Relaxed structures: Mg5Ag3

In Mg5Ag3, every Ag atom was replaced by Cu, Pd, Cd or Hg. Each began in the structure of Mg5Ag3, and the atoms and the lattice relaxed within its symmetry.

Mg5Cu3 (Cmmm), relaxed in PBEsol (VASP):
{"group": "Cmmm", "cell": {"a": 6.748, "b": 8.918, "c": 4.412}, "sites": [["Cu", "2b", 0, 0.5, 0], ["Cu", "4j", 0, 0.2317, 0.5], ["Mg", "2a", 0, 0, 0], ["Mg", "4e", 0.25, 0.25, 0], ["Mg", "4h", 0.2202, 0.5, 0.5]]}

Mg5Pd3 (Cmmm), relaxed in PBEsol (VASP):
{"group": "Cmmm", "cell": {"a": 6.786, "b": 8.909, "c": 4.416}, "sites": [["Mg", "2a", 0, 0, 0], ["Mg", "4e", 0.25, 0.25, 0], ["Mg", "4h", 0.2207, 0.5, 0.5], ["Pd", "2b", 0, 0.5, 0], ["Pd", "4j", 0, 0.2317, 0.5]]}

Mg5Cd3 (Cmmm), relaxed in PBEsol (VASP):
{"group": "Cmmm", "cell": {"a": 8.048, "b": 9.181, "c": 4.554}, "sites": [["Cd", "2b", 0, 0.5, 0], ["Cd", "4j", 0, 0.2297, 0.5], ["Mg", "2a", 0, 0, 0], ["Mg", "4e", 0.25, 0.25, 0], ["Mg", "4h", 0.2278, 0.5, 0.5]]}

Mg5Hg3 (Cmmm), relaxed in PBEsol (VASP):
{"group": "Cmmm", "cell": {"a": 7.667, "b": 9.337, "c": 4.59}, "sites": [["Hg", "2b", 0, 0.5, 0], ["Hg", "4j", 0, 0.2108, 0.5], ["Mg", "2a", 0, 0, 0], ["Mg", "4e", 0.25, 0.25, 0], ["Mg", "4h", 0.2136, 0.5, 0.5]]}

Mg5Cd3 (Cmmm), held on the lattice of Mg5Ag3, relaxed in r2SCAN (VASP):
{"group": "Cmmm", "cell": {"a": 6.744, "b": 9.449, "c": 4.705}, "sites": [["Cd", "2b", 0, 0.5, 0], ["Cd", "4j", 0, 0.2353, 0.5], ["Mg", "2a", 0, 0, 0], ["Mg", "4e", 0.25, 0.25, 0], ["Mg", "4h", 0.2338, 0.5, 0.5]]}

Mg5Cd3 (Cmmm), held on the lattice of Mg5Ag3, relaxed in PBEsol (VASP):
{"group": "Cmmm", "cell": {"a": 6.74, "b": 9.397, "c": 4.678}, "sites": [["Cd", "2b", 0, 0.5, 0], ["Cd", "4j", 0, 0.2349, 0.5], ["Mg", "2a", 0, 0, 0], ["Mg", "4e", 0.25, 0.25, 0], ["Mg", "4h", 0.2328, 0.5, 0.5]]}
